Computed properties of Zr2GeSi3N8 (Pm)

This crystal was derived from Ge3Si3N8 (Pm; itself made from Si3N4 by substitution) by replacing 66.7% of the Ge by Zr in an ordered pattern.

PBEsol: plane-wave DFT, gave the structure
MACE-MPA-0: machine-learned potential, relaxed for itself

Computing times, on virtual CPUs of a shared Intel Xeon (Granite Rapids) server
Method | k-points | One run
PBEsol | 4×9×4 | 3.3 min on 1 CPU
MACE-MPA-0 | n/a | under 1 s on 1 CPU
One run is the wall time to compute the 14-atom cell from scratch, at fixed geometry with those k-points, plus any analysis of its bands, orbitals and charges, which differs between methods.

A machine-learned potential finds that this structure, once disturbed, distorts and gains at least 57 meV per atom.

Property | PBEsol | MACE-MPA-0
Band gap (eV) | 1.89 | n/a
Formation energy (eV/atom) | −1.022 | −0.924
Volume per atom (Å³) | 12.74 | 13.02
Mean static permittivity | 13.4 | n/a
Mean electronic permittivity | 5.86 | n/a

In PBEsol the gap is nearly direct; the valence edge is mainly N p.

At 0 K, PBEsol finds it unstable against strain.

data_Zr2GeSi3N8
_symmetry_space_group_name_H-M 'Pm'
_symmetry_Int_Tables_number 6
_cell_length_a 8.001
_cell_length_b 3.083
_cell_length_c 8.021
_cell_angle_alpha 90
_cell_angle_beta 115.66
_cell_angle_gamma 90
loop_
_atom_site_label
_atom_site_fract_x
_atom_site_fract_y
_atom_site_fract_z
N1 0.6304 0 0.2995
N2 0.3578 0.5 0.697
N3 0.2936 0 0.9702
N4 0.3207 0.5 0.2791
N5 0.0247 0.5 0.6691
N6 0.9746 0 0.3351
N7 0.7097 0.5 0.0404
N8 0.6876 0 0.7127
Si1 0.3912 0 0.2147
Si2 0.2518 0.5 0.8441
Si3 0.7449 0 0.1615
Zr1 0.1575 0.5 0.4263
Zr2 0.8456 0 0.5667
Ge1 0.6098 0.5 0.7836

Si has 4 N at 1.72 to 1.79 Å; Ge has 4 N at 1.83 to 1.86 Å.